Sb3TeS (P2/m)

Sb3TeS was derived from Sb3Te2 (R-3m) by making a 1 + 1 superlattice of Te and S (11-20) planes.

r2SCAN: meta-GGA DFT (VASP), gave the structure
HSE06: hybrid DFT (VASP), at the r2SCAN geometry
PBEsol: plane-wave DFT (VASP), relaxed for itself
PET-OMat-S: machine-learned potential, relaxed for itself

Computing times, on virtual CPUs of a shared Intel Xeon server
Method | k-points | One run
r2SCAN (VASP) | 8×5×3 | 5.6 min on 2 CPUs
PBEsol (VASP) | 8×5×3 | 2 min on 1 CPU
SCAN+rVV10 (VASP) | 8×5×3 | 9.2 min on 1 CPU
SCAN (VASP) | 8×5×3 | 7.1 min on 1 CPU
HSE06 (VASP) | 8×6×4 | 22 min on 16 CPUs
PET-OMat-S | n/a | under 1 s on 1 CPU
One run is the wall time to compute the 10-atom cell from scratch, at fixed geometry with those k-points, plus any analysis of its bands, orbitals and charges, which differs between methods. HSE06 (VASP) takes its exact exchange from every second k-point along each axis.

A machine-learned potential finds that this structure, once disturbed, distorts and gains at least 7 meV per atom. The formation energy's elemental references include the S8 molecule. HSE06 tends to make a metal's bands too wide and its moments too large, so a GGA is often nearer to measurement. The density of states is a broadened average over interpolated bands, and can be 20% or more from the value at the Fermi level itself.

data_Sb3TeS
_symmetry_space_group_name_H-M 'P2/m'
_symmetry_Int_Tables_number 10
_cell_length_a 7.163
_cell_length_b 4.103
_cell_length_c 10.549
_cell_angle_alpha 90
_cell_angle_beta 106.19
_cell_angle_gamma 90
loop_
_atom_site_label
_atom_site_fract_x
_atom_site_fract_y
_atom_site_fract_z
Sb1 0 0 0
Sb2 0.5 0.5 0
Sb3 0.2036 0 0.5676
Sb4 0.299 0.5 0.4053
S1 0.382 0 0.1358
Te1 0.0913 0.5 0.8113

Property | r2SCAN | HSE06 | PBEsol | PET-OMat-S
Formation energy (eV/atom) | −0.059 | n/a | −0.063 | −0.054
Volume per atom (Å³) | 29.78 | n/a | 27.76 | 29.38
Bulk modulus (GPa) | n/a | n/a | n/a | 40
Density of states within 0.4 eV of E_F (states/eV per atom) | 0.39 | 0.31 | 0.47 | n/a

It has no band gap in r2SCAN. It has none in HSE06 either.

At 0 K, PET-OMat-S finds it unstable, with imaginary vibration at the zone centre (down to 65i cm⁻¹).